Relaxed structures: Li4CaCdGe2

In Li4CaCdGe2, every Ge atom was replaced by Si or Sn. Each began in the structure of Li4CaCdGe2, and the atoms and the lattice relaxed within its symmetry.

Li4CaCdGe2 (R-3m), relaxed in PBE+rVV10L (VASP):
{"group": "R-3m", "cell": {"a": 4.61, "c": 23.168}, "sites": [["Ca", "3a", 0, 0, 0], ["Cd", "3b", 0, 0, 0.5], ["Ge", "6c", 0, 0, 0.2544], ["Li", "6c", 0, 0, 0.1314], ["Li", "6c", 0, 0, 0.3868]]}

Li4CaCdGe2 (R-3m), relaxed in PBEsol (SIESTA):
{"group": "R-3m", "cell": {"a": 4.571, "c": 22.77}, "sites": [["Ca", "3a", 0, 0, 0], ["Cd", "3b", 0, 0, 0.5], ["Ge", "6c", 0, 0, 0.2538], ["Li", "6c", 0, 0, 0.1314], ["Li", "6c", 0, 0, 0.3855]]}

Li4CaCdSi2 (R-3m), unstable to distortion according to a learned potential, relaxed in PBE+rVV10L (VASP):
{"group": "R-3m", "cell": {"a": 4.551, "c": 22.753}, "sites": [["Ca", "3a", 0, 0, 0], ["Cd", "3b", 0, 0, 0.5], ["Li", "6c", 0, 0, 0.131], ["Li", "6c", 0, 0, 0.3853], ["Si", "6c", 0, 0, 0.253]]}

Li4CaCdSi2 (R-3m), unstable to distortion according to a learned potential, relaxed in PBEsol (SIESTA):
{"group": "R-3m", "cell": {"a": 4.525, "c": 22.505}, "sites": [["Ca", "3a", 0, 0, 0], ["Cd", "3b", 0, 0, 0.5], ["Li", "6c", 0, 0, 0.131], ["Li", "6c", 0, 0, 0.3844], ["Si", "6c", 0, 0, 0.2526]]}

Li4CaCdSn2 (R-3m), relaxed in PBE+rVV10L (VASP):
{"group": "R-3m", "cell": {"a": 4.821, "c": 24.171}, "sites": [["Ca", "3a", 0, 0, 0], ["Cd", "3b", 0, 0, 0.5], ["Li", "6c", 0, 0, 0.1315], ["Li", "6c", 0, 0, 0.3871], ["Sn", "6c", 0, 0, 0.2543]]}

Li4CaCdSn2 (R-3m), relaxed in PBEsol (SIESTA):
{"group": "R-3m", "cell": {"a": 4.774, "c": 23.823}, "sites": [["Ca", "3a", 0, 0, 0], ["Cd", "3b", 0, 0, 0.5], ["Li", "6c", 0, 0, 0.1312], ["Li", "6c", 0, 0, 0.3862], ["Sn", "6c", 0, 0, 0.2536]]}

Li4CaCdSn2 (R-3m), held on the lattice of Li4CaCdGe2, relaxed in PBE (GPAW):
{"group": "R-3m", "cell": {"a": 4.632, "c": 23.332}, "sites": [["Ca", "3a", 0, 0, 0], ["Cd", "3b", 0, 0, 0.5], ["Li", "6c", 0, 0, 0.1307], ["Li", "6c", 0, 0, 0.3853], ["Sn", "6c", 0, 0, 0.2526]]}

Li4CaCdSn2 (R-3m), held on the lattice of Li4CaCdGe2, relaxed in PBE+rVV10L (VASP):
{"group": "R-3m", "cell": {"a": 4.612, "c": 23.143}, "sites": [["Ca", "3a", 0, 0, 0], ["Cd", "3b", 0, 0, 0.5], ["Li", "6c", 0, 0, 0.1307], ["Li", "6c", 0, 0, 0.3847], ["Sn", "6c", 0, 0, 0.2526]]}

Li4CaCdSn2 (R-3m), held on the lattice of Li4CaCdGe2, relaxed in PBEsol (SIESTA):
{"group": "R-3m", "cell": {"a": 4.571, "c": 22.774}, "sites": [["Ca", "3a", 0, 0, 0], ["Cd", "3b", 0, 0, 0.5], ["Li", "6c", 0, 0, 0.1304], ["Li", "6c", 0, 0, 0.3838], ["Sn", "6c", 0, 0, 0.2523]]}
